Relaxed structures: BaZrO3

Biaxial strain was applied to BaZrO3 in the (110) plane. Positive strain is tensile. The atoms and the rest of the lattice relaxed, so that the only stress is the imposed one.

BaZrO3 (Pm-3m), -1.2% biaxial strain in the (110) plane, relaxed in PBE (Quantum ESPRESSO):
{"group": "Cmmm", "cell": {"a": 5.912, "b": 6.032, "c": 4.18}, "sites": [["Ba", "2c", 0, 0.5, 0.5], ["O", "2d", 0, 0, 0.5], ["O", "4e", 0.25, 0.25, 0], ["Zr", "2a", 0, 0, 0]]}

BaZrO3 (Pm-3m), +1.2% biaxial strain in the (110) plane, relaxed in PBE (Quantum ESPRESSO):
{"group": "Cmmm", "cell": {"a": 5.936, "b": 6.056, "c": 4.282}, "sites": [["Ba", "2c", 0, 0.5, 0.5], ["O", "2d", 0, 0, 0.5], ["O", "4e", 0.25, 0.25, 0], ["Zr", "2a", 0, 0, 0]]}

BaZrO3 (Pm-3m), +2.4% biaxial strain in the (110) plane, relaxed in PBE (Quantum ESPRESSO):
{"group": "Cmmm", "cell": {"a": 5.89, "b": 6.127, "c": 4.333}, "sites": [["Ba", "2c", 0, 0.5, 0.5], ["O", "2d", 0, 0, 0.5], ["O", "4e", 0.25, 0.25, 0], ["Zr", "2a", 0, 0, 0]]}

BaZrO3 (Pm-3m), +2.4% biaxial strain in the (110) plane, other dimensions held, relaxed in PBE (Quantum ESPRESSO):
{"group": "Cmmm", "cell": {"a": 5.984, "b": 6.127, "c": 4.333}, "sites": [["Ba", "2c", 0, 0.5, 0.5], ["O", "2d", 0, 0, 0.5], ["O", "4e", 0.25, 0.25, 0], ["Zr", "2a", 0, 0, 0]]}
